Relaxed structures: GeSi3

One point defect at a time was put into GeSi3: Si vacancy (site 2 of 9); Si-on-Ge antisite (site 3 of 3); H interstitial. The perfect cell has 48 atoms. Its lattice was held, and the atoms relaxed.

GeSi3 (P3m1), relaxed in PBEsol:
{"group": "P3m1", "cell": {"a": 3.864, "c": 19.146}, "sites": [["Ge", "1a", 0, 0, 0.1852], ["Ge", "1c", "2/3", "1/3", 0.3536], ["Ge", "1c", "2/3", "1/3", 0.4821], ["Si", "1a", 0, 0, 0.3109], ["Si", "1a", 0, 0, 0.5251], ["Si", "1a", 0, 0, 0.6486], ["Si", "1a", 0, 0, 0.854], ["Si", "1a", 0, 0, 0.9776], ["Si", "1c", "2/3", "1/3", 0.0184], ["Si", "1c", "2/3", "1/3", 0.1419], ["Si", "1c", "2/3", "1/3", 0.6894], ["Si", "1c", "2/3", "1/3", 0.8131]]}

A neutral Si vacancy (site 2 of 9) in GeSi3 (P3m1), 48-atom cell, relaxed in PBEsol:
{"group": "P3m1", "cell": {"a": 7.727, "c": 19.146}, "sites": [["Ge", "1a", 0, 0, 0.3532], ["Ge", "1a", 0, 0, 0.4819], ["Ge", "1c", "2/3", "1/3", 0.1831], ["Ge", "3d", 0.0001, 0.5001, 0.4794], ["Ge", "3d", 0.0024, 0.5012, 0.3492], ["Ge", "3d", 0.1514, 0.3027, 0.1764], ["Si", "1a", 0, 0, 0.0352], ["Si", "1a", 0, 0, 0.6898], ["Si", "1a", 0, 0, 0.8139], ["Si", "1c", "2/3", "1/3", 0.3087], ["Si", "1c", "2/3", "1/3", 0.5242], ["Si", "1c", "2/3", "1/3", 0.6498], ["Si", "1c", "2/3", "1/3", 0.8552], ["Si", "1c", "2/3", "1/3", 0.9785], ["Si", "3d", 0.0008, 0.5004, 0.6914], ["Si", "3d", 0.0016, 0.5008, 0.8164], ["Si", "3d", 0.0031, 0.5016, 0.1427], ["Si", "3d", 0.1633, 0.3267, 0.9834], ["Si", "3d", 0.1643, 0.3287, 0.3046], ["Si", "3d", 0.1646, 0.3292, 0.8581], ["Si", "3d", 0.1671, 0.3343, 0.649], ["Si", "3d", 0.1675, 0.3349, 0.5246], ["Si", "3d", 0.5005, 0.001, 0.0198]]}

A neutral Si-on-Ge antisite (site 3 of 3) in GeSi3 (P3m1), 48-atom cell, relaxed in PBEsol:
{"group": "P3m1", "cell": {"a": 7.727, "c": 19.146}, "sites": [["Ge", "1a", 0, 0, 0.3559], ["Ge", "1c", "2/3", "1/3", 0.1853], ["Ge", "3d", 0.0001, 0.5, 0.3536], ["Ge", "3d", 0.1664, 0.3328, 0.1855], ["Ge", "3d", 0.5001, 0.0001, 0.482], ["Si", "1a", 0, 0, 0.0183], ["Si", "1a", 0, 0, 0.1417], ["Si", "1a", 0, 0, 0.4823], ["Si", "1a", 0, 0, 0.6896], ["Si", "1a", 0, 0, 0.8132], ["Si", "1c", "2/3", "1/3", 0.311], ["Si", "1c", "2/3", "1/3", 0.525], ["Si", "1c", "2/3", "1/3", 0.6485], ["Si", "1c", "2/3", "1/3", 0.8538], ["Si", "1c", "2/3", "1/3", 0.9776], ["Si", "3d", 0.0001, 0.5, 0.8129], ["Si", "3d", 0.0001, 0.5001, 0.1421], ["Si", "3d", 0.0002, 0.5001, 0.689], ["Si", "3d", 0.1647, 0.3294, 0.5245], ["Si", "3d", 0.1662, 0.3323, 0.3114], ["Si", "3d", 0.1664, 0.3327, 0.6482], ["Si", "3d", 0.1668, 0.3335, 0.8539], ["Si", "3d", 0.1668, 0.3335, 0.9776], ["Si", "3d", 0.5, 0, 0.0186]]}

A neutral H interstitial in GeSi3 (P3m1), 48-atom cell, spin-polarized, relaxed in PBEsol:
{"group": "P3m1", "cell": {"a": 7.727, "c": 19.146}, "sites": [["Ge", "1a", 0, 0, 0.1821], ["Ge", "1b", "1/3", "2/3", 0.3304], ["Ge", "1b", "1/3", "2/3", 0.505], ["Ge", "3d", 0.3312, 0.1656, 0.481], ["Ge", "3d", 0.3313, 0.1657, 0.3524], ["Ge", "3d", 0.5018, 0.0036, 0.1806], ["H", "1b", "1/3", "2/3", 0.4173], ["Si", "1a", 0, 0, 0.3079], ["Si", "1a", 0, 0, 0.5257], ["Si", "1a", 0, 0, 0.6492], ["Si", "1a", 0, 0, 0.8528], ["Si", "1a", 0, 0, 0.9757], ["Si", "1b", "1/3", "2/3", 0.0172], ["Si", "1b", "1/3", "2/3", 0.1405], ["Si", "1b", "1/3", "2/3", 0.6875], ["Si", "1b", "1/3", "2/3", 0.8113], ["Si", "3d", 0.001, 0.5005, 0.9759], ["Si", "3d", 0.0011, 0.5006, 0.8526], ["Si", "3d", 0.332, 0.166, 0.1379], ["Si", "3d", 0.3324, 0.1662, 0.6904], ["Si", "3d", 0.333, 0.1665, 0.0153], ["Si", "3d", 0.3332, 0.1666, 0.8132], ["Si", "3d", 0.5019, 0.0038, 0.6505], ["Si", "3d", 0.5057, 0.0113, 0.3058], ["Si", "3d", 0.5062, 0.0124, 0.5279]]}
